Relaxed structures: Fe4Co2PtNi

A uniaxial stress strained Fe4Co2PtNi along [100]. Positive strain is tensile. Indices refer to the conventional cell of the ordered crystal (Amm2). The atoms and the rest of the lattice relaxed, so that the only stress is the imposed one.

Fe4Co2PtNi (Amm2), -1.2% uniaxial strain along [100], spin-polarized, relaxed in PBEsol (VASP):
{"group": "Amm2", "cell": {"a": 2.673, "b": 5.655, "c": 12.183}, "sites": [["Co", "2b", 0.5, 0, 0.3572], ["Co", "2b", 0.5, 0, 0.6312], ["Fe", "4d", 0, 0.2098, 0.493], ["Fe", "4d", 0, 0.2271, 0.7559], ["Ni", "2b", 0.5, 0, 0.8929], ["Pt", "2b", 0.5, 0, 0.121]]}

Fe4Co2PtNi (Amm2), -2.4% uniaxial strain along [100], spin-polarized, relaxed in PBEsol (VASP):
{"group": "Amm2", "cell": {"a": 2.641, "b": 5.672, "c": 12.246}, "sites": [["Co", "2b", 0.5, 0, 0.3568], ["Co", "2b", 0.5, 0, 0.631], ["Fe", "4d", 0, 0.2093, 0.4929], ["Fe", "4d", 0, 0.2264, 0.756], ["Ni", "2b", 0.5, 0, 0.8933], ["Pt", "2b", 0.5, 0, 0.121]]}

Fe4Co2PtNi (Amm2), -3.6% uniaxial strain along [100], spin-polarized, relaxed in PBEsol (VASP):
{"group": "Amm2", "cell": {"a": 2.609, "b": 5.686, "c": 12.314}, "sites": [["Co", "2b", 0.5, 0, 0.3566], ["Co", "2b", 0.5, 0, 0.6306], ["Fe", "4d", 0, 0.2089, 0.4928], ["Fe", "4d", 0, 0.2255, 0.7562], ["Ni", "2b", 0.5, 0, 0.8937], ["Pt", "2b", 0.5, 0, 0.1211]]}

Fe4Co2PtNi (Amm2), -3.6% uniaxial strain along [100], other dimensions held, spin-polarized, relaxed in PBEsol (VASP):
{"group": "Amm2", "cell": {"a": 2.609, "b": 5.635, "c": 12.127}, "sites": [["Co", "2b", 0.5, 0, 0.3561], ["Co", "2b", 0.5, 0, 0.6302], ["Fe", "4d", 0, 0.209, 0.4926], ["Fe", "4d", 0, 0.2243, 0.7564], ["Ni", "2b", 0.5, 0, 0.8943], ["Pt", "2b", 0.5, 0, 0.1215]]}
